Relaxed structures: Ta7Nb5

In Ta7Nb5, one Nb atom in 10 (site 3 of 3) was replaced by V or Cr. All runs used one cell of 24 atoms, in which the atoms and the lattice relaxed.

V substituting for Nb (site 3 of 3) in Ta7Nb5 (Cmmm), 1 in 10, relaxed in r2SCAN:
24
Lattice="0 0 -6.5863 -6.5996 0 0 -3.2998 9.8649 0" pbc="T T T"
Nb -8.231 4.96 -4.956
Nb -4.968 4.96 -4.956
Ta -8.208 8.2 -4.959
Ta -4.991 8.2 -4.959
Ta -4.933 1.639 -4.939
Ta -1.667 1.639 -4.939
Nb -3.3 0 -3.293
Ta -6.6 3.265 -3.293
Nb -3.3 3.338 -3.293
Nb -6.6 6.529 -3.293
Ta -3.3 6.599 -3.293
Ta -3.3 9.851 -3.293
Ta -4.933 1.639 -1.647
Ta -1.667 1.639 -1.647
Nb -8.231 4.96 -1.631
Nb -4.968 4.96 -1.631
Ta -8.208 8.2 -1.627
Ta -4.991 8.2 -1.627
Ta -6.6 3.291 0
Nb -3.3 3.335 0
V -6.6 6.535 0
Ta -3.3 6.596 0
Nb -6.6 9.851 0
Ta -3.3 9.859 0

V substituting for Nb (site 3 of 3) in Ta7Nb5 (Cmmm), 1 in 10, relaxed in PBEsol:
24
Lattice="0 0 -6.5395 -6.5408 0 0 -3.2704 9.782 0" pbc="T T T"
Ta -4.891 1.627 -4.904
Ta -1.65 1.627 -4.904
Nb -8.159 4.916 -4.92
Nb -4.923 4.916 -4.92
Ta -8.139 8.13 -4.923
Ta -4.943 8.13 -4.923
Ta -6.541 3.243 -3.27
Nb -3.27 3.304 -3.27
Nb -6.541 6.48 -3.27
Ta -3.27 6.54 -3.27
Nb -6.541 9.781 -3.27
Ta -3.27 9.77 -3.27
Ta -4.891 1.627 -1.635
Ta -1.65 1.627 -1.635
Nb -8.159 4.916 -1.62
Nb -4.923 4.916 -1.62
Ta -8.139 8.13 -1.617
Ta -4.943 8.13 -1.617
Ta -6.541 3.269 0
Nb -3.27 3.303 0
V -6.541 6.483 0
Ta -3.27 6.537 0
Nb -6.541 9.766 0
Ta -3.27 9.778 0

V substituting for Nb (site 3 of 3) in Ta7Nb5 (Cmmm), 1 in 10, relaxed in HSE06:
24
Lattice="0 0 -6.5668 -6.6059 0 0 -3.303 9.866 0" pbc="T T T"
Ta -4.924 1.638 -4.922
Ta -1.682 1.638 -4.922
Nb -8.234 4.968 -4.944
Nb -4.977 4.968 -4.944
Ta -8.197 8.195 -4.95
Ta -5.015 8.195 -4.95
Nb -3.303 0.004 -3.283
Ta -6.606 3.271 -3.283
Nb -3.303 3.355 -3.283
Nb -6.606 6.511 -3.283
Ta -3.303 6.591 -3.283
Ta -3.303 9.849 -3.283
Ta -4.924 1.638 -1.644
Ta -1.682 1.638 -1.644
Nb -8.234 4.968 -1.623
Nb -4.977 4.968 -1.623
Ta -8.197 8.195 -1.617
Ta -5.015 8.195 -1.617
Ta -6.606 3.302 0
Nb -3.303 3.354 0
V -6.606 6.507 0
Ta -3.303 6.586 0
Nb -6.606 9.862 0
Ta -3.303 9.859 0

Cr substituting for Nb (site 3 of 3) in Ta7Nb5 (Cmmm), 1 in 10, relaxed in r2SCAN:
24
Lattice="0 0 -6.5738 -6.5918 0 0 -3.2959 9.8479 0" pbc="T T T"
Nb -8.202 4.972 -4.961
Nb -4.982 4.972 -4.961
Ta -8.18 8.163 -4.97
Ta -5.004 8.163 -4.97
Ta -4.928 1.636 -4.925
Ta -1.664 1.636 -4.925
Ta -6.592 3.26 -3.287
Nb -3.296 3.338 -3.287
Nb -6.592 6.519 -3.287
Ta -3.296 6.584 -3.287
Nb -6.592 9.846 -3.287
Ta -3.296 9.816 -3.287
Ta -4.928 1.636 -1.648
Ta -1.664 1.636 -1.648
Nb -8.202 4.972 -1.612
Nb -4.982 4.972 -1.612
Ta -8.18 8.163 -1.604
Ta -5.004 8.163 -1.604
Nb -3.296 0.009 0
Ta -6.592 3.265 0
Nb -3.296 3.333 0
Cr -6.592 6.552 0
Ta -3.296 6.582 0
Ta -3.296 9.835 0

Cr substituting for Nb (site 3 of 3) in Ta7Nb5 (Cmmm), 1 in 10, relaxed in PBEsol:
24
Lattice="0 0 -6.526 -6.5309 0 0 -3.2654 9.7701 0" pbc="T T T"
Ta -4.884 1.626 -4.891
Ta -1.647 1.626 -4.891
Nb -8.132 4.926 -4.922
Nb -4.93 4.926 -4.922
Ta -8.111 8.102 -4.93
Ta -4.951 8.102 -4.93
Ta -6.531 3.241 -3.263
Nb -3.265 3.306 -3.263
Nb -6.531 6.472 -3.263
Ta -3.265 6.526 -3.263
Ta -3.265 9.742 -3.263
Nb -6.531 9.767 -3.263
Ta -4.884 1.626 -1.635
Ta -1.647 1.626 -1.635
Nb -8.132 4.926 -1.604
Nb -4.93 4.926 -1.604
Ta -8.111 8.102 -1.596
Ta -4.951 8.102 -1.596
Nb -3.265 0 0
Ta -6.531 3.253 0
Nb -3.265 3.304 0
Cr -6.531 6.5 0
Ta -3.265 6.526 0
Ta -3.265 9.759 0

Cr substituting for Nb (site 3 of 3) in Ta7Nb5 (Cmmm), 1 in 10, relaxed in HSE06:
24
Lattice="0 0 -6.5553 -6.599 0 0 -3.2995 9.8493 0" pbc="T T T"
Nb -8.201 4.984 -4.953
Nb -4.997 4.984 -4.953
Ta -8.165 8.15 -4.966
Ta -5.033 8.15 -4.966
Ta -4.922 1.638 -4.908
Ta -1.677 1.638 -4.908
Nb -3.3 0.006 -3.278
Ta -6.599 3.261 -3.278
Nb -3.3 3.353 -3.278
Nb -6.599 6.502 -3.278
Ta -3.3 6.575 -3.278
Ta -3.3 9.81 -3.278
Ta -4.922 1.638 -1.647
Ta -1.677 1.638 -1.647
Nb -8.201 4.984 -1.602
Nb -4.997 4.984 -1.602
Ta -8.165 8.15 -1.589
Ta -5.033 8.15 -1.589
Nb -3.3 0.033 0
Ta -6.599 3.251 0
Nb -3.3 3.348 0
Cr -6.599 6.548 0
Ta -3.3 6.577 0
Ta -3.3 9.836 0
